Relaxed structures: In2PAs

Films of In2PAs with (11-20) faces were cut to different thicknesses. Each has the bulk's composition, and bare surfaces. The in-plane lattice was held at the bulk's, and all atoms relaxed.

The (11-20) surface of In2PAs (P-6m2), 3.9 Å film, relaxed in r2SCAN (VASP):
8
Lattice="6.6816 0 0 0 6.782 0 0 0 14.9368" pbc="T T F"
As 0 1.695 6.055
P 3.341 5.086 6.241
In 1.682 0 7.468
In 4.999 0 7.468
In 1.682 3.391 7.468
In 4.999 3.391 7.468
P 3.341 1.695 8.696
As 0 5.086 8.881

The (11-20) surface of In2PAs (P-6m2), 3.9 Å film, relaxed in PBEsol (Quantum ESPRESSO):
8
Lattice="6.6825 0 0 0 6.7119 0 0 0 14.9368" pbc="T T F"
As 0 1.678 6.05
P 3.341 5.034 6.238
In 1.684 0 7.468
In 4.999 0 7.468
In 1.684 3.356 7.468
In 4.999 3.356 7.468
P 3.341 1.678 8.699
As 0 5.034 8.886

The (11-20) surface of In2PAs (P-6m2), 5.8 Å film, relaxed in r2SCAN (VASP):
12
Lattice="6.6816 0 0 0 6.782 0 0 0 16.8736" pbc="T T F"
As 0 1.404 6.127
P 3.341 5.209 6.135
In 1.694 3.387 6.62
In 4.987 3.387 6.62
In 1.573 0.171 8.437
In 5.109 0.171 8.437
P 3.341 2.073 8.437
As 0 4.721 8.437
In 1.694 3.387 10.253
In 4.987 3.387 10.253
As 0 1.404 10.746
P 3.341 5.209 10.738

The (11-20) surface of In2PAs (P-6m2), 5.8 Å film, relaxed in PBEsol (Quantum ESPRESSO):
12
Lattice="6.6825 0 0 0 6.7119 0 0 0 16.8736" pbc="T T F"
As 0 1.403 6.152
P 3.341 5.25 6.247
In 1.705 3.358 6.66
In 4.977 3.358 6.66
In 1.689 0.046 8.437
In 4.994 0.046 8.437
P 3.341 2.096 8.437
As 0 4.633 8.437
In 1.705 3.358 10.214
In 4.977 3.358 10.214
P 3.341 5.25 10.627
As 0 1.403 10.722

The (11-20) surface of In2PAs (P-6m2), 7.7 Å film, relaxed in r2SCAN (VASP):
16
Lattice="6.6816 0 0 0 6.782 0 0 0 18.8104" pbc="T T F"
As 0 1.695 5.802
P 3.341 5.086 5.981
In 1.689 0.004 7.233
In 4.993 0.004 7.233
In 1.689 3.387 7.233
In 4.993 3.387 7.233
P 3.341 1.695 8.48
As 0 5.086 8.611
As 0 1.695 10.199
P 3.341 5.086 10.33
In 1.689 3.395 11.578
In 4.993 3.395 11.578
In 1.689 6.778 11.578
In 4.993 6.778 11.578
P 3.341 1.695 12.829
As 0 5.086 13.008

The (11-20) surface of In2PAs (P-6m2), 7.7 Å film, relaxed in PBEsol (Quantum ESPRESSO):
16
Lattice="6.6825 0 0 0 6.7119 0 0 0 18.8104" pbc="T T F"
As 0 1.678 5.904
P 3.341 5.034 6.078
In 1.693 0.004 7.35
In 4.99 0.004 7.35
In 1.693 3.352 7.35
In 4.99 3.352 7.35
P 3.341 1.678 8.625
As 0 5.034 8.751
As 0 1.678 10.059
P 3.341 5.034 10.185
In 1.693 3.36 11.46
In 4.99 3.36 11.46
In 1.693 6.708 11.46
In 4.99 6.708 11.46
P 3.341 1.678 12.732
As 0 5.034 12.907

The (11-20) surface of In2PAs (P-6m2), 9.7 Å film, relaxed in r2SCAN (VASP):
20
Lattice="6.6816 0 0 0 6.782 0 0 0 20.7472" pbc="T T F"
As 0 1.468 6.055
P 3.341 5.321 6.19
In 1.703 3.403 6.665
In 4.978 3.403 6.665
In 1.722 6.775 8.317
In 4.959 6.775 8.317
P 3.341 2.114 8.422
As 0 4.662 8.456
As 0 1.231 10.374
In 1.725 3.384 10.374
In 4.957 3.384 10.374
P 3.341 5.541 10.374
P 3.341 2.114 12.325
As 0 4.662 12.291
In 1.722 6.775 12.43
In 4.959 6.775 12.43
In 1.703 3.403 14.082
In 4.978 3.403 14.082
P 3.341 5.321 14.558
As 0 1.468 14.692

The (11-20) surface of In2PAs (P-6m2), 9.7 Å film, relaxed in PBEsol (Quantum ESPRESSO):
20
Lattice="6.6825 0 0 0 6.7119 0 0 0 20.7472" pbc="T T F"
As 0 1.44 6.159
P 3.341 5.305 6.262
In 1.71 3.38 6.739
In 4.972 3.38 6.739
In 1.73 6.697 8.335
In 4.952 6.697 8.335
P 3.341 2.094 8.459
As 0 4.606 8.525
As 0 1.201 10.374
In 1.742 3.328 10.374
In 4.941 3.328 10.374
P 3.341 5.491 10.374
As 0 4.606 12.223
P 3.341 2.094 12.288
In 1.73 6.697 12.412
In 4.952 6.697 12.412
In 1.71 3.38 14.008
In 4.972 3.38 14.008
P 3.341 5.305 14.485
As 0 1.44 14.588
